Relaxed structures: La2Au3GaAl4

One point defect at a time was put into La2Au3GaAl4: Al vacancy (site 3 of 3); La vacancy; Al-on-La antisite. The perfect cell has 30 atoms. Its lattice was held, and the atoms relaxed.

La2Au3GaAl4 (P-4m2), relaxed in r2SCAN:
{"group": "P-4m2", "cell": {"a": 4.421, "c": 10.565}, "sites": [["Al", "1c", 0.5, 0.5, 0.5], ["Al", "1d", 0, 0, 0.5], ["Al", "2g", 0, 0.5, 0.1337], ["Au", "1a", 0, 0, 0], ["Au", "2g", 0, 0.5, 0.3722], ["Ga", "1b", 0.5, 0.5, 0], ["La", "2g", 0, 0.5, 0.753]]}

A neutral Al vacancy (site 3 of 3) in La2Au3GaAl4 (P-4m2), 30-atom cell, relaxed in r2SCAN:
29
Lattice="4.4212 4.4212 0 -4.4212 8.8424 0 0 0 10.5648" pbc="T T T"
Au 0.024 0.086 0.014
Au -0.024 4.335 0.014
Ga -2.211 6.632 0.003
Au 0 8.842 0.035
Al 2.211 4.421 1.336
Al 2.198 8.766 1.377
Al -2.198 8.919 1.377
La -0.043 6.641 2.597
La 0.043 11.044 2.597
La 0 2.211 2.678
Au 2.211 4.421 3.904
Au 2.212 8.832 3.925
Au -2.212 8.853 3.925
Al 0.003 4.479 5.299
Al -2.211 6.632 5.306
Al 2.155 6.631 5.296
Al 0 8.842 5.318
Al -2.155 11.054 5.296
Al -0.003 13.206 5.299
Au 0 2.211 6.539
Au -0.009 6.644 6.715
Au 0.009 11.041 6.715
La 2.211 4.421 7.943
La -2.184 4.432 7.998
La -2.237 8.831 7.998
Al 0.126 6.613 9.268
Al -0.126 11.072 9.268
Ga 1.789 2.235 10.363
Ga 2.632 6.608 10.363

A neutral Al vacancy (site 3 of 3) in La2Au3GaAl4 (P-4m2), 30-atom cell, relaxed in PBEsol:
29
Lattice="4.3908 4.3908 0 -4.3908 8.7816 0 0 0 10.4844" pbc="T T T"
Au 0.026 0.071 0.01
Au -0.026 4.32 0.01
Ga -2.195 6.586 0.003
Au 0 8.782 0.036
Al 2.195 4.391 1.32
Al 2.178 8.691 1.369
Al -2.178 8.872 1.369
La -0.048 6.59 2.59
La 0.048 10.973 2.59
La 0 2.195 2.657
Au 2.195 4.391 3.873
Au -2.201 8.798 3.895
Au 2.201 8.765 3.895
Al 0.004 4.418 5.271
Al -2.195 6.586 5.26
Al 2.17 6.584 5.27
Al 0 8.782 5.274
Al -2.17 10.98 5.27
Al -0.004 13.145 5.271
Au 0 2.195 6.596
Au -0.004 6.594 6.662
Au 0.004 10.969 6.662
La -2.175 4.424 7.928
La 2.195 4.391 7.872
La -2.216 8.749 7.928
Al 0.157 6.572 9.203
Al -0.157 10.991 9.203
Ga 1.697 2.22 10.212
Ga 2.694 6.562 10.212

A neutral La vacancy in La2Au3GaAl4 (P-4m2), 30-atom cell, relaxed in r2SCAN:
29
Lattice="4.4212 4.4212 0 -4.4212 8.8424 0 0 0 10.5648" pbc="T T T"
Ga -2.211 6.632 0.029
Al -2.133 4.339 1.395
Al -2.288 8.925 1.395
Al 2.211 4.421 1.517
La -0.005 6.645 2.607
La 0.005 11.04 2.607
Au -2.191 8.816 3.914
Au 2.191 8.869 3.914
Au 2.211 4.421 4.002
Al -0.035 4.394 5.265
Al -2.211 6.632 5.297
Al 2.238 6.67 5.26
Al 0 8.842 5.299
Al -4.386 8.87 5.265
Al -2.238 11.015 5.26
Au 0 2.211 6.647
Au -0.006 6.634 6.624
Au 0.006 11.051 6.624
La 2.211 4.421 7.891
La -2.212 8.848 7.983
La 2.212 8.836 7.983
Al 0.005 6.642 9.145
Al -0.005 11.043 9.145
Al 0 2.211 9.161
Au 0.073 4.438 10.534
Au 4.348 4.405 10.534
Ga 2.202 2.298 10.562
Ga 2.219 6.545 10.562
Au 0 8.842 10.562

A neutral La vacancy in La2Au3GaAl4 (P-4m2), 30-atom cell, relaxed in PBEsol:
29
Lattice="4.3908 4.3908 0 -4.3908 8.7816 0 0 0 10.4844" pbc="T T T"
Ga -2.195 6.586 0.038
Au 0 8.782 0.007
Al -2.115 4.302 1.382
Al -2.275 8.871 1.382
Al 2.195 4.391 1.516
La -0.013 6.601 2.592
La 0.013 10.962 2.592
Au -2.176 8.758 3.879
Au 2.176 8.805 3.879
Au 2.195 4.391 3.977
Al -0.035 4.369 5.232
Al 2.217 6.624 5.229
Al -4.356 8.804 5.232
Al -2.217 10.94 5.229
Al -2.195 6.586 5.255
Al 0 8.782 5.257
Au 0 2.195 6.6
Au -0.008 6.59 6.574
Au 0.008 10.973 6.574
La 2.195 4.391 7.829
La -2.191 4.384 7.921
La -2.199 8.789 7.921
Al 0 2.195 9.09
Al -0.005 6.605 9.065
Al 0.005 10.958 9.065
Ga 2.2 2.29 10.467
Au 0.078 4.415 10.451
Au 4.313 4.366 10.451
Ga 2.191 6.491 10.467

A neutral Al-on-La antisite in La2Au3GaAl4 (P-4m2), 30-atom cell, relaxed in r2SCAN:
30
Lattice="4.4212 4.4212 0 -4.4212 8.8424 0 0 0 10.5648" pbc="T T T"
Ga 2.264 2.327 0.049
Ga -2.275 6.807 0.03
Au 0.096 4.267 0.094
Al -2.259 4.522 1.262
Al 2.435 4.634 1.479
Al -2.377 9.045 1.495
La -0.01 6.721 2.536
Al 0.059 3.515 2.601
La -0.013 11.006 2.657
Au -2.145 4.311 3.814
Au 2.134 4.316 3.951
Au -2.193 8.732 3.998
Al 4.369 4.423 5.243
Al 2.124 2.124 5.288
Al -2.19 6.473 5.274
Al 2.236 6.559 5.258
Al 0.091 8.752 5.265
Al -0.044 4.332 5.35
Au -0.005 6.569 6.648
Au -0.005 10.981 6.556
Au -0.032 2.135 6.715
La 2.187 4.365 7.948
La -2.235 8.757 7.887
La 2.22 8.716 8.02
Al -0.015 10.91 9.072
Al 0.035 2.065 9.23
Al -0.066 6.499 9.181
Ga 2.175 6.645 10.518
Au -0.133 8.751 10.53
Au 0.009 13.06 10.508

A neutral Al-on-La antisite in La2Au3GaAl4 (P-4m2), 30-atom cell, relaxed in PBEsol:
30
Lattice="4.3908 4.3908 0 -4.3908 8.7816 0 0 0 10.4844" pbc="T T T"
Ga -2.275 6.775 0.044
Ga 2.238 2.42 0.11
Au 0.16 4.299 0.086
Al -2.223 4.48 1.229
Al -2.377 9.037 1.475
Al 2.563 4.76 1.562
Al 0.131 3.374 2.531
La -0.03 6.644 2.529
La -0.005 10.919 2.626
Au -2.121 4.264 3.758
Au 2.121 4.279 3.955
Au -2.179 8.663 3.952
Al 4.354 4.375 5.218
Al -2.189 6.417 5.22
Al 2.218 6.519 5.222
Al 0.087 8.69 5.205
Al -0.057 4.288 5.313
Al -2.28 10.869 5.261
Au -0.007 10.889 6.514
Au -0.016 6.525 6.574
Au -0.037 2.113 6.684
La -2.242 8.686 7.834
La 2.173 4.332 7.865
La 2.184 8.645 7.948
Al -0.046 10.8 9.01
Al -0.124 6.442 9.071
Al 0.021 2.069 9.192
Ga 2.085 6.595 10.392
Au 0.009 12.957 10.41
Au -0.132 8.655 10.459
